Relaxed structures: Cu2In5Sn

Superlattices of Cu2In5Sn and Ag2In5Sn were built with (001) interfaces. Each has n planes of Cu and then n of Ag, and n was varied. Each stands free: its atoms and lattice relaxed, so the two kinds of layer share one in-plane lattice. The two pure crystals are given unstrained, in the same structure.

Cu2In5Sn (P4mm), unstable to distortion according to a learned potential, relaxed in PBEsol (GPAW):
{"group": "P4mm", "cell": {"a": 3.141, "c": 17.193}, "sites": [["Cu", "1b", 0.5, 0.5, 0.1271], ["Cu", "1b", 0.5, 0.5, 0.6244], ["In", "1a", 0, 0, 0.227], ["In", "1a", 0, 0, 0.5251], ["In", "1a", 0, 0, 0.7231], ["In", "1b", 0.5, 0.5, 0.3763], ["In", "1b", 0.5, 0.5, 0.8713], ["Sn", "1a", 0, 0, 0.0256]]}

Cu2In5Sn (P4mm), unstable to distortion according to a learned potential, relaxed in BLYP (VASP):
{"group": "P4mm", "cell": {"a": 3.338, "c": 18.631}, "sites": [["Cu", "1b", 0.5, 0.5, 0.124], ["Cu", "1b", 0.5, 0.5, 0.6244], ["In", "1a", 0, 0, 0.2218], ["In", "1a", 0, 0, 0.5296], ["In", "1a", 0, 0, 0.7195], ["In", "1b", 0.5, 0.5, 0.3761], ["In", "1b", 0.5, 0.5, 0.8726], ["Sn", "1a", 0, 0, 0.032]]}

CuAgIn5Sn (P4mm), 1 + 1 superlattice, unstable to distortion according to a learned potential, relaxed in PBEsol (GPAW):
{"group": "P4mm", "cell": {"a": 3.172, "c": 17.441}, "sites": [["Ag", "1b", 0.5, 0.5, 0.1278], ["Cu", "1b", 0.5, 0.5, 0.6241], ["In", "1a", 0, 0, 0.2397], ["In", "1a", 0, 0, 0.5275], ["In", "1a", 0, 0, 0.7203], ["In", "1b", 0.5, 0.5, 0.3838], ["In", "1b", 0.5, 0.5, 0.8644], ["Sn", "1a", 0, 0, 0.0124]]}

CuAgIn5Sn (P4mm), 1 + 1 superlattice, unstable to distortion according to a learned potential, relaxed in BLYP (VASP):
{"group": "P4mm", "cell": {"a": 3.387, "c": 18.699}, "sites": [["Ag", "1b", 0.5, 0.5, 0.1246], ["Cu", "1b", 0.5, 0.5, 0.6239], ["In", "1a", 0, 0, 0.2347], ["In", "1a", 0, 0, 0.5318], ["In", "1a", 0, 0, 0.7169], ["In", "1b", 0.5, 0.5, 0.3838], ["In", "1b", 0.5, 0.5, 0.8676], ["Sn", "1a", 0, 0, 0.0167]]}

CuAgIn5Sn (P4mm), 2 + 2 superlattice, relaxed in r2SCAN (VASP):
{"group": "P4mm", "cell": {"a": 3.182, "c": 35.887}, "sites": [["Ag", "1b", 0.5, 0.5, 0.0626], ["Ag", "1b", 0.5, 0.5, 0.3165], ["Cu", "1b", 0.5, 0.5, 0.5667], ["Cu", "1b", 0.5, 0.5, 0.8076], ["In", "1a", 0, 0, 0.1186], ["In", "1a", 0, 0, 0.2606], ["In", "1a", 0, 0, 0.3721], ["In", "1a", 0, 0, 0.6152], ["In", "1a", 0, 0, 0.7597], ["In", "1a", 0, 0, 0.8549], ["In", "1b", 0.5, 0.5, 0.1891], ["In", "1b", 0.5, 0.5, 0.4414], ["In", "1b", 0.5, 0.5, 0.6866], ["In", "1b", 0.5, 0.5, 0.9257], ["Sn", "1a", 0, 0, 0.0043], ["Sn", "1a", 0, 0, 0.5184]]}

CuAgIn5Sn (P4mm), 2 + 2 superlattice, relaxed in PBEsol (GPAW):
{"group": "P4mm", "cell": {"a": 3.159, "c": 35.079}, "sites": [["Ag", "1b", 0.5, 0.5, 0.0618], ["Ag", "1b", 0.5, 0.5, 0.3165], ["Cu", "1b", 0.5, 0.5, 0.5658], ["Cu", "1b", 0.5, 0.5, 0.8087], ["In", "1a", 0, 0, 0.1178], ["In", "1a", 0, 0, 0.2605], ["In", "1a", 0, 0, 0.3722], ["In", "1a", 0, 0, 0.6151], ["In", "1a", 0, 0, 0.7598], ["In", "1a", 0, 0, 0.8569], ["In", "1b", 0.5, 0.5, 0.1887], ["In", "1b", 0.5, 0.5, 0.4417], ["In", "1b", 0.5, 0.5, 0.6868], ["In", "1b", 0.5, 0.5, 0.9274], ["Sn", "1a", 0, 0, 0.0036], ["Sn", "1a", 0, 0, 0.5166]]}

Ag2In5Sn (P4mm), relaxed in PBEsol (GPAW):
{"group": "P4mm", "cell": {"a": 3.199, "c": 17.75}, "sites": [["Ag", "1b", 0.5, 0.5, 0.1288], ["Ag", "1b", 0.5, 0.5, 0.6229], ["In", "1a", 0, 0, 0.2375], ["In", "1a", 0, 0, 0.5145], ["In", "1a", 0, 0, 0.7313], ["In", "1b", 0.5, 0.5, 0.376], ["In", "1b", 0.5, 0.5, 0.8724], ["Sn", "1a", 0, 0, 0.0165]]}
